Relaxed structures: Ca3AsBi

In Ca3AsBi, every Bi atom was replaced by P or Sb. Each began in the structure of Ca3AsBi, and the atoms and the lattice relaxed within its symmetry.

Ca3AsBi (Pm-3m), unstable to distortion according to a learned potential, relaxed in PBEsol (Quantum ESPRESSO):
{"group": "Pm-3m", "cell": {"a": 5.449}, "sites": [["As", "1b", 0.5, 0.5, 0.5], ["Bi", "1a", 0, 0, 0], ["Ca", "3c", 0, 0.5, 0.5]]}

Ca3AsBi (Pm-3m), unstable to distortion according to a learned potential, relaxed in LDA+SOC (VASP):
{"group": "Pm-3m", "cell": {"a": 5.392}, "sites": [["As", "1b", 0.5, 0.5, 0.5], ["Bi", "1a", 0, 0, 0], ["Ca", "3c", 0, 0.5, 0.5]]}

Ca3AsBi (Pm-3m), unstable to distortion according to a learned potential, relaxed in r2SCAN+rVV10 (VASP):
{"group": "Pm-3m", "cell": {"a": 5.49}, "sites": [["As", "1b", 0.5, 0.5, 0.5], ["Bi", "1a", 0, 0, 0], ["Ca", "3c", 0, 0.5, 0.5]]}

Ca3AsP (Pm-3m), unstable to distortion according to a learned potential, relaxed in PBEsol (Quantum ESPRESSO):
{"group": "Pm-3m", "cell": {"a": 5.347}, "sites": [["As", "1b", 0.5, 0.5, 0.5], ["Ca", "3c", 0, 0.5, 0.5], ["P", "1a", 0, 0, 0]]}

Ca3AsP (Pm-3m), unstable to distortion according to a learned potential, relaxed in LDA+SOC (VASP):
{"group": "Pm-3m", "cell": {"a": 5.293}, "sites": [["As", "1b", 0.5, 0.5, 0.5], ["Ca", "3c", 0, 0.5, 0.5], ["P", "1a", 0, 0, 0]]}

Ca3AsP (Pm-3m), unstable to distortion according to a learned potential, relaxed in r2SCAN+rVV10 (VASP):
{"group": "Pm-3m", "cell": {"a": 5.389}, "sites": [["As", "1b", 0.5, 0.5, 0.5], ["Ca", "3c", 0, 0.5, 0.5], ["P", "1a", 0, 0, 0]]}

Ca3AsSb (Pm-3m), unstable to distortion according to a learned potential, relaxed in PBEsol (Quantum ESPRESSO):
{"group": "Pm-3m", "cell": {"a": 5.415}, "sites": [["As", "1b", 0.5, 0.5, 0.5], ["Ca", "3c", 0, 0.5, 0.5], ["Sb", "1a", 0, 0, 0]]}

Ca3AsSb (Pm-3m), unstable to distortion according to a learned potential, relaxed in LDA+SOC (VASP):
{"group": "Pm-3m", "cell": {"a": 5.358}, "sites": [["As", "1b", 0.5, 0.5, 0.5], ["Ca", "3c", 0, 0.5, 0.5], ["Sb", "1a", 0, 0, 0]]}

Ca3AsSb (Pm-3m), unstable to distortion according to a learned potential, relaxed in r2SCAN+rVV10 (VASP):
{"group": "Pm-3m", "cell": {"a": 5.46}, "sites": [["As", "1b", 0.5, 0.5, 0.5], ["Ca", "3c", 0, 0.5, 0.5], ["Sb", "1a", 0, 0, 0]]}

Ca3AsSb (Pm-3m), held on the lattice of Ca3AsBi, relaxed in PBEsol (Quantum ESPRESSO):
{"group": "Pm-3m", "cell": {"a": 5.449}, "sites": [["As", "1b", 0.5, 0.5, 0.5], ["Ca", "3c", 0, 0.5, 0.5], ["Sb", "1a", 0, 0, 0]]}

Ca3AsSb (Pm-3m), held on the lattice of Ca3AsBi, relaxed in LDA+SOC (VASP):
{"group": "Pm-3m", "cell": {"a": 5.392}, "sites": [["As", "1b", 0.5, 0.5, 0.5], ["Ca", "3c", 0, 0.5, 0.5], ["Sb", "1a", 0, 0, 0]]}

Ca3AsSb (Pm-3m), held on the lattice of Ca3AsBi, relaxed in r2SCAN+rVV10 (VASP):
{"group": "Pm-3m", "cell": {"a": 5.49}, "sites": [["As", "1b", 0.5, 0.5, 0.5], ["Ca", "3c", 0, 0.5, 0.5], ["Sb", "1a", 0, 0, 0]]}
